Relaxed structures: CdAl2Te4

In CdAl2Te4, one Cd atom in 5 was replaced by Li, In or Au. All runs used one cell of 35 atoms, in which the atoms and the lattice relaxed.

Li substituting for Cd in CdAl2Te4 (I-4), 1 in 5, spin-polarized, relaxed in PBE (Quantum ESPRESSO):
{"group": "I-4", "cell": {"a": 13.992, "c": 11.876}, "sites": [["Al", "2b", 0, 0, 0.5], ["Al", "2d", 0, 0.5, 0.75], ["Al", "8g", 0.0995, 0.3, 0.9977], ["Al", "8g", 0.1005, 0.8016, 0.2475], ["Cd", "8g", 0.1005, 0.2994, 0.4999], ["Li", "2a", 0, 0, 0], ["Te", "8g", 0.0391, 0.6465, 0.138], ["Te", "8g", 0.0477, 0.1566, 0.8684], ["Te", "8g", 0.0532, 0.1387, 0.3606], ["Te", "8g", 0.0598, 0.6544, 0.6397], ["Te", "8g", 0.2387, 0.2481, 0.1382]]}

In substituting for Cd in CdAl2Te4 (I-4), 1 in 5, relaxed in PBE (Quantum ESPRESSO):
{"group": "I-4", "cell": {"a": 14.131, "c": 11.9}, "sites": [["Al", "2b", 0, 0, 0.5], ["Al", "2d", 0, 0.5, 0.75], ["Al", "8g", 0.1, 0.3024, 0.9996], ["Al", "8g", 0.1005, 0.7988, 0.2516], ["Cd", "8g", 0.1009, 0.2993, 0.4995], ["In", "2a", 0, 0, 0], ["Te", "8g", 0.04, 0.6486, 0.1379], ["Te", "8g", 0.0494, 0.1659, 0.8566], ["Te", "8g", 0.051, 0.1391, 0.3617], ["Te", "8g", 0.0589, 0.6521, 0.638], ["Te", "8g", 0.2383, 0.2486, 0.137]]}

Au substituting for Cd in CdAl2Te4 (I-4), 1 in 5, spin-polarized, relaxed in PBE (Quantum ESPRESSO):
{"group": "I-4", "cell": {"a": 14.043, "c": 11.824}, "sites": [["Al", "2b", 0, 0, 0.5], ["Al", "2d", 0, 0.5, 0.75], ["Al", "8g", 0.0986, 0.802, 0.246], ["Al", "8g", 0.1018, 0.3024, 0.0011], ["Au", "2a", 0, 0, 0], ["Cd", "8g", 0.1002, 0.2986, 0.4991], ["Te", "8g", 0.0393, 0.6466, 0.1379], ["Te", "8g", 0.0479, 0.1582, 0.8722], ["Te", "8g", 0.0535, 0.1379, 0.3599], ["Te", "8g", 0.0594, 0.6543, 0.6401], ["Te", "8g", 0.2407, 0.2494, 0.1401]]}
